Relaxed structures: Pd7PbAs2

In Pd7PbAs2, every As atom was replaced by P or Sb. Each began in the structure of Pd7PbAs2, and the atoms and the lattice relaxed within its symmetry.

Pd7PbAs2 (I4/mmm), relaxed in PBEsol (VASP):
{"group": "I4/mmm", "cell": {"a": 4.037, "c": 20.157}, "sites": [["As", "4e", 0, 0, 0.1742], ["Pb", "2b", 0, 0, 0.5], ["Pd", "2a", 0, 0, 0], ["Pd", "4d", 0, 0.5, 0.25], ["Pd", "8g", 0, 0.5, 0.1033]]}

Pd7PbAs2 (I4/mmm), relaxed in LDA (Quantum ESPRESSO):
{"group": "I4/mmm", "cell": {"a": 3.995, "c": 20.12}, "sites": [["As", "4e", 0, 0, 0.174], ["Pb", "2b", 0, 0, 0.5], ["Pd", "2a", 0, 0, 0], ["Pd", "4d", 0, 0.5, 0.25], ["Pd", "8g", 0, 0.5, 0.1024]]}

Pd7PbAs2 (I4/mmm), relaxed in r2SCAN-L (VASP):
{"group": "I4/mmm", "cell": {"a": 4.099, "c": 20.495}, "sites": [["As", "4e", 0, 0, 0.1742], ["Pb", "2b", 0, 0, 0.5], ["Pd", "2a", 0, 0, 0], ["Pd", "4d", 0, 0.5, 0.25], ["Pd", "8g", 0, 0.5, 0.1033]]}

Pd7PbP2 (I4/mmm), relaxed in PBEsol (VASP):
{"group": "I4/mmm", "cell": {"a": 3.968, "c": 19.727}, "sites": [["P", "4e", 0, 0, 0.1755], ["Pb", "2b", 0, 0, 0.5], ["Pd", "2a", 0, 0, 0], ["Pd", "4d", 0, 0.5, 0.25], ["Pd", "8g", 0, 0.5, 0.1091]]}

Pd7PbSb2 (started in Fmmm), relaxed in PBEsol (VASP) (doubtful: it relaxed to a cell whose proportions differ from the given one's by over 8%):
{"group": "I4/mmm", "cell": {"a": 4.004, "c": 22.286}, "sites": [["Pb", "2b", 0, 0, 0.5], ["Pd", "2a", 0, 0, 0], ["Pd", "4d", 0, 0.5, 0.25], ["Pd", "8g", 0, 0.5, 0.0928], ["Sb", "4e", 0, 0, 0.17]]}

Pd7PbSb2 (Fmmm), relaxed in LDA (Quantum ESPRESSO):
{"group": "Fmmm", "cell": {"a": 5.603, "b": 5.605, "c": 22.213}, "sites": [["Pb", "4b", 0, 0, 0.5], ["Pd", "4a", 0, 0, 0], ["Pd", "8f", 0.25, 0.25, 0.25], ["Pd", "16j", 0.25, 0.25, 0.0923], ["Sb", "8i", 0, 0, 0.1698]]}

Pd7PbSb2 (Fmmm), relaxed in r2SCAN-L (VASP):
{"group": "Fmmm", "cell": {"a": 5.773, "b": 5.774, "c": 22.421}, "sites": [["Pb", "4b", 0, 0, 0.5], ["Pd", "4a", 0, 0, 0], ["Pd", "8f", 0.25, 0.25, 0.25], ["Pd", "16j", 0.25, 0.25, 0.0935], ["Sb", "8i", 0, 0, 0.1702]]}

Pd7PbSb2 (Fmmm), held on the lattice of Pd7PbAs2, relaxed in r2SCAN (VASP) (doubtful: two programs disagree under PBEsol):
{"group": "Fmmm", "cell": {"a": 5.761, "b": 5.762, "c": 20.301}, "sites": [["Pb", "4b", 0, 0, 0.5], ["Pd", "4a", 0, 0, 0], ["Pd", "8f", 0.25, 0.25, 0.25], ["Pd", "16j", 0.25, 0.25, 0.0945], ["Sb", "8i", 0, 0, 0.1711]]}

Pd7PbSb2 (Fmmm), held on the lattice of Pd7PbAs2, relaxed in PBEsol (VASP) (doubtful: two programs disagree under PBEsol):
{"group": "Fmmm", "cell": {"a": 5.706, "b": 5.707, "c": 20.171}, "sites": [["Pb", "4b", 0, 0, 0.5], ["Pd", "4a", 0, 0, 0], ["Pd", "8f", 0.25, 0.25, 0.25], ["Pd", "16j", 0.25, 0.25, 0.0941], ["Sb", "8i", 0, 0, 0.171]]}
